Relaxed structures: CaTi2S4

The amount of Pb in CaTi2S4 was varied, by putting it in place of one Ti atom (site 2 of 2) in cells of 28 and 14 atoms. In each cell the atoms and the lattice relaxed.

CaTi2S4 (P2/m), relaxed in PBEsol (GPAW):
{"group": "P2/m", "cell": {"a": 5.874, "b": 3.496, "c": 6.843, "beta": 107.04}, "sites": [["Ca", "1g", 0.5, 0, 0.5], ["S", "2m", 0.2568, 0, 0.7831], ["S", "2n", 0.2337, 0.5, 0.2205], ["Ti", "1a", 0, 0, 0], ["Ti", "1e", 0.5, 0.5, 0]]}

Pb substituting for Ti (site 2 of 2) in CaTi2S4 (P2/m), 12.5% Pb, relaxed in PBEsol (GPAW):
{"group": "C2/m", "cell": {"a": 12.055, "b": 14.416, "c": 7.528, "beta": 121.58}, "sites": [["Ca", "8j", 0.2479, 0.1241, 0.4988], ["Pb", "2a", 0, 0, 0], ["S", "4i", 0.2313, 0.5, 0.764], ["S", "4i", 0.2432, 0.5, 0.2179], ["S", "8j", 0.0106, 0.3769, 0.7831], ["S", "8j", 0.0189, 0.1428, 0.7729], ["S", "8j", 0.2407, 0.2494, 0.2213], ["Ti", "2b", 0, 0.5, 0], ["Ti", "4g", 0, 0.2526, 0], ["Ti", "8j", 0.2438, 0.3709, 0.9987]]}

Pb substituting for Ti (site 2 of 2) in CaTi2S4 (P2/m), 25% Pb, relaxed in PBEsol (GPAW):
{"group": "C2/m", "cell": {"a": 12.39, "b": 7.418, "c": 7.483, "beta": 122.98}, "sites": [["Ca", "4f", 0.25, 0.25, 0.5], ["Pb", "2a", 0, 0, 0], ["S", "4i", 0.2368, 0.5, 0.7655], ["S", "4i", 0.2437, 0.5, 0.2219], ["S", "8j", 0.0173, 0.2772, 0.7754], ["Ti", "2b", 0, 0.5, 0], ["Ti", "4e", 0.25, 0.25, 0]]}
